Relaxed structures: Ga5Al3Sb8

One point defect at a time was put into Ga5Al3Sb8: Ga vacancy (site 2 of 3); Ga-on-Sb antisite (site 3 of 5). The perfect cell has 32 atoms. Its lattice was held, and the atoms relaxed.

Ga5Al3Sb8 (Amm2), relaxed in r2SCAN+D4 (our DFT code):
{"group": "Amm2", "cell": {"a": 4.337, "b": 17.333, "c": 12.229}, "sites": [["Al", "2b", 0.5, 0, 0.6265], ["Al", "4d", 0, 0.1253, 0.3744], ["Ga", "2b", 0.5, 0, 0.1237], ["Ga", "4d", 0, 0.1252, 0.8758], ["Ga", "4e", 0.5, 0.2498, 0.625], ["Sb", "2a", 0, 0, 0.2484], ["Sb", "2a", 0, 0, 0.752], ["Sb", "4d", 0, 0.2492, 0.7494], ["Sb", "4e", 0.5, 0.1251, 0.5], ["Sb", "4e", 0.5, 0.1254, 0.0001]]}

Ga5Al3Sb8 (Amm2), relaxed in LDA (CP2K):
{"group": "Amm2", "cell": {"a": 4.299, "b": 17.192, "c": 12.126}, "sites": [["Al", "2b", 0.5, 0, 0.6264], ["Al", "4d", 0, 0.1253, 0.3744], ["Ga", "2b", 0.5, 0, 0.1237], ["Ga", "4d", 0, 0.1252, 0.8757], ["Ga", "4e", 0.5, 0.2499, 0.625], ["Sb", "2a", 0, 0, 0.2485], ["Sb", "2a", 0, 0, 0.7519], ["Sb", "4d", 0, 0.2493, 0.7494], ["Sb", "4e", 0.5, 0.1251, 0.5], ["Sb", "4e", 0.5, 0.1253, 0.0001]]}

A neutral Ga vacancy (site 2 of 3) in Ga5Al3Sb8 (Amm2), 32-atom cell, relaxed in r2SCAN (our DFT code):
{"group": "Imm2", "cell": {"a": 8.708, "b": 17.394, "c": 12.287}, "sites": [["Al", "2a", 0, 0, 0.6239], ["Al", "2b", 0, 0.5, 0.1225], ["Al", "8e", 0.2479, 0.1219, 0.8812], ["Ga", "2b", 0, 0.5, 0.6221], ["Ga", "4d", 0, 0.2496, 0.6252], ["Ga", "4d", 0, 0.2504, 0.1266], ["Ga", "8e", 0.243, 0.1244, 0.3681], ["Sb", "4c", 0.2314, 0, 0.0172], ["Sb", "4c", 0.2491, 0, 0.4959], ["Sb", "4d", 0, 0.1158, 0.2342], ["Sb", "4d", 0, 0.1249, 0.7517], ["Sb", "4d", 0, 0.3754, 0.7497], ["Sb", "4d", 0, 0.3763, 0.2545], ["Sb", "8e", 0.2492, 0.2484, 0.4995]]}

A neutral Ga vacancy (site 2 of 3) in Ga5Al3Sb8 (Amm2), 32-atom cell, relaxed in PBEsol (our DFT code):
{"group": "Imm2", "cell": {"a": 8.684, "b": 17.329, "c": 12.238}, "sites": [["Al", "2a", 0, 0, 0.876], ["Al", "2b", 0, 0.5, 0.3773], ["Al", "8e", 0.2471, 0.1208, 0.6169], ["Ga", "2b", 0, 0.5, 0.8811], ["Ga", "4d", 0, 0.2497, 0.875], ["Ga", "4d", 0, 0.25, 0.3725], ["Ga", "8e", 0.2411, 0.1242, 0.1337], ["Sb", "4c", 0.2222, 0, 0.4769], ["Sb", "4c", 0.249, 0, 0.0049], ["Sb", "4d", 0, 0.1115, 0.2712], ["Sb", "4d", 0, 0.125, 0.7476], ["Sb", "4d", 0, 0.3759, 0.7511], ["Sb", "4d", 0, 0.3763, 0.2438], ["Sb", "8e", 0.2496, 0.2479, 0.0008]]}

A neutral Ga vacancy (site 2 of 3) in Ga5Al3Sb8 (Amm2), 32-atom cell, relaxed in r2SCAN+D4 (our DFT code):
{"group": "Imm2", "cell": {"a": 8.675, "b": 17.333, "c": 12.229}, "sites": [["Al", "2a", 0, 0, 0.8761], ["Al", "2b", 0, 0.5, 0.3776], ["Al", "8e", 0.2476, 0.1217, 0.6182], ["Ga", "2b", 0, 0.5, 0.8785], ["Ga", "4d", 0, 0.2496, 0.8748], ["Ga", "4d", 0, 0.2506, 0.3732], ["Ga", "8e", 0.2424, 0.1243, 0.1325], ["Sb", "4c", 0.2291, 0, 0.4811], ["Sb", "4c", 0.249, 0, 0.0043], ["Sb", "4d", 0, 0.1149, 0.2675], ["Sb", "4d", 0, 0.1248, 0.748], ["Sb", "4d", 0, 0.3754, 0.7505], ["Sb", "4d", 0, 0.3764, 0.2449], ["Sb", "8e", 0.2493, 0.2481, 0.0007]]}

A neutral Ga vacancy (site 2 of 3) in Ga5Al3Sb8 (Amm2), 32-atom cell, relaxed in LDA (CP2K):
{"group": "Imm2", "cell": {"a": 8.599, "b": 17.192, "c": 12.126}, "sites": [["Al", "2a", 0, 0, 0.8759], ["Al", "2b", 0, 0.5, 0.3772], ["Al", "8e", 0.2473, 0.1211, 0.6174], ["Ga", "2b", 0, 0.5, 0.8805], ["Ga", "4d", 0, 0.2498, 0.8749], ["Ga", "4d", 0, 0.25, 0.3727], ["Ga", "8e", 0.2415, 0.1242, 0.1331], ["Sb", "4c", 0.2237, 0, 0.4785], ["Sb", "4c", 0.249, 0, 0.0045], ["Sb", "4d", 0, 0.1123, 0.2701], ["Sb", "4d", 0, 0.1249, 0.7478], ["Sb", "4d", 0, 0.3758, 0.751], ["Sb", "4d", 0, 0.3763, 0.2442], ["Sb", "8e", 0.2495, 0.2481, 0.0009]]}

A neutral Ga-on-Sb antisite (site 3 of 5) in Ga5Al3Sb8 (Amm2), 32-atom cell, relaxed in r2SCAN (our DFT code):
32
Lattice="8.7076 0 0 4.3538 -8.6969 -6.1435 -4.3538 8.6969 -6.1435" pbc="T T T"
Ga 2.177 -0.004 -10.768
Ga 6.531 -0.006 -10.765
Sb 0.001 0.016 -9.225
Sb 4.353 0.016 -9.225
Sb 0.006 4.344 -9.201
Sb 4.348 4.344 -9.201
Ga 4.353 -6.505 -7.686
Ga 8.708 -6.505 -7.686
Al 4.348 -2.176 -7.685
Al 8.713 -2.176 -7.685
Ga 0.008 6.522 -7.668
Ga 4.345 6.522 -7.668
Al 0.117 2.168 -7.619
Al 4.237 2.168 -7.619
Sb 6.531 2.182 -6.16
Sb 6.531 -6.512 -6.143
Sb 10.885 -6.515 -6.142
Sb 2.177 -2.152 -6.126
Sb 6.531 -2.166 -6.143
Ga 2.177 2.173 -6.128
Sb -2.177 6.51 -6.147
Sb 2.177 6.484 -6.122
Al 2.177 0.107 -4.657
Ga 2.177 4.172 -4.709
Ga 2.177 -4.344 -4.593
Ga 6.531 -4.335 -4.605
Al 6.531 0.017 -4.584
Ga 6.531 4.332 -4.596
Sb 0.016 0.01 -3.062
Sb 4.337 0.01 -3.062
Sb 0.024 4.347 -3.1
Sb 4.329 4.347 -3.1

A neutral Ga-on-Sb antisite (site 3 of 5) in Ga5Al3Sb8 (Amm2), 32-atom cell, relaxed in PBEsol (our DFT code):
32
Lattice="8.6836 0 0 4.3418 -8.6647 -6.119 -4.3418 8.6647 -6.119" pbc="T T T"
Ga 2.171 -0.006 -10.726
Ga 6.513 -0.006 -10.725
Sb 0 0.019 -9.192
Sb 4.342 0.019 -9.192
Sb 0.005 4.325 -9.164
Sb 4.337 4.325 -9.164
Ga 4.342 -6.48 -7.656
Ga 8.683 -6.48 -7.656
Al 4.334 -2.165 -7.654
Al 8.692 -2.165 -7.654
Al 0.124 2.159 -7.583
Al 4.218 2.159 -7.583
Ga 0.01 6.495 -7.636
Ga 4.332 6.495 -7.636
Sb 6.513 -6.488 -6.119
Sb 10.855 -6.49 -6.12
Sb 6.513 -2.158 -6.118
Sb 2.171 -2.144 -6.095
Ga 2.171 2.164 -6.103
Sb 6.513 2.175 -6.143
Sb -2.171 6.483 -6.123
Sb 2.171 6.457 -6.094
Ga 2.171 4.156 -4.693
Ga 2.171 -4.329 -4.574
Ga 6.513 -4.32 -4.585
Al 6.513 0.02 -4.565
Al 2.171 0.113 -4.64
Ga 6.513 4.314 -4.578
Sb 0.027 4.333 -3.091
Sb 4.315 4.333 -3.091
Sb 0.019 0.007 -3.047
Sb 4.323 0.007 -3.047

A neutral Ga-on-Sb antisite (site 3 of 5) in Ga5Al3Sb8 (Amm2), 32-atom cell, relaxed in r2SCAN+D4 (our DFT code):
32
Lattice="8.6748 0 0 4.3374 -8.6667 -6.1143 -4.3374 8.6667 -6.1143" pbc="T T T"
Ga 2.169 -0.004 -10.717
Ga 6.506 -0.005 -10.714
Sb 0.001 0.017 -9.181
Sb 4.336 0.017 -9.181
Sb 0.006 4.328 -9.156
Sb 4.331 4.328 -9.156
Ga 4.338 -6.482 -7.65
Ga 8.675 -6.482 -7.65
Al 4.332 -2.169 -7.649
Al 8.681 -2.169 -7.649
Al 0.119 2.16 -7.58
Al 4.219 2.16 -7.58
Ga 0.008 6.499 -7.632
Ga 4.329 6.499 -7.632
Sb 6.506 -6.489 -6.113
Sb 10.844 -6.492 -6.114
Sb 6.506 -2.159 -6.113
Sb 2.169 -2.146 -6.095
Ga 2.169 2.166 -6.099
Sb 6.506 2.174 -6.132
Sb -2.169 6.487 -6.117
Sb 2.169 6.462 -6.092
Ga 2.169 4.158 -4.69
Ga 2.169 -4.33 -4.57
Ga 6.506 -4.32 -4.583
Al 6.506 0.017 -4.562
Al 2.169 0.108 -4.639
Ga 6.506 4.317 -4.575
Sb 0.026 4.332 -3.086
Sb 4.312 4.332 -3.086
Sb 0.018 0.01 -3.047
Sb 4.32 0.01 -3.047

A neutral Ga-on-Sb antisite (site 3 of 5) in Ga5Al3Sb8 (Amm2), 32-atom cell, relaxed in LDA (CP2K):
32
Lattice="8.5989 0 0 4.2994 -8.5962 -6.0628 -4.2994 8.5962 -6.0628" pbc="T T T"
Ga 2.15 -0.005 -10.626
Ga 6.449 -0.006 -10.624
Sb 0 0.019 -9.102
Sb 4.299 0.019 -9.102
Sb 0.005 4.29 -9.078
Sb 4.295 4.29 -9.078
Ga 4.299 -6.43 -7.587
Ga 8.599 -6.43 -7.587
Al 4.292 -2.15 -7.584
Al 8.606 -2.15 -7.584
Ga 0.009 6.445 -7.567
Ga 4.29 6.445 -7.567
Al 0.122 2.144 -7.513
Al 4.177 2.144 -7.513
Sb 6.449 -6.438 -6.062
Sb 10.749 -6.441 -6.063
Sb 6.449 -2.141 -6.062
Sb 6.449 2.156 -6.084
Sb -2.15 6.433 -6.065
Sb 2.15 -2.127 -6.041
Ga 2.15 2.148 -6.047
Sb 2.15 6.407 -6.039
Ga 2.15 4.125 -4.651
Al 2.15 0.112 -4.602
Ga 2.15 -4.296 -4.534
Ga 6.449 -4.287 -4.544
Al 6.449 0.019 -4.524
Ga 6.449 4.28 -4.537
Sb 0.027 4.299 -3.061
Sb 4.273 4.299 -3.061
Sb 0.019 0.008 -3.023
Sb 4.28 0.008 -3.023
